Relaxed structures: SrAl2HfO6

In SrAl2HfO6, every Sr atom was replaced by Ca, Ba or Pb. Each began in the structure of SrAl2HfO6, and the atoms and the lattice relaxed within its symmetry.

CaAl2HfO6 (R32), unstable to distortion according to a learned potential, relaxed in PBEsol (Quantum ESPRESSO):
{"group": "R32", "cell": {"a": 5.205, "c": 12.503}, "sites": [["Al", "6c", 0, 0, 0.248], ["Ca", "3b", 0, 0, 0.5], ["Hf", "3a", 0, 0, 0], ["O", "9d", 0, 0.3913, 0], ["O", "9e", 0, 0.5729, 0.5]]}

PbAl2HfO6 (R32), unstable to distortion according to a learned potential, relaxed in PBEsol (Quantum ESPRESSO):
{"group": "R32", "cell": {"a": 5.292, "c": 12.866}, "sites": [["Al", "6c", 0, 0, 0.2475], ["Hf", "3a", 0, 0, 0], ["O", "9d", 0, 0.3873, 0], ["O", "9e", 0, 0.5486, 0.5], ["Pb", "3b", 0, 0, 0.5]]}
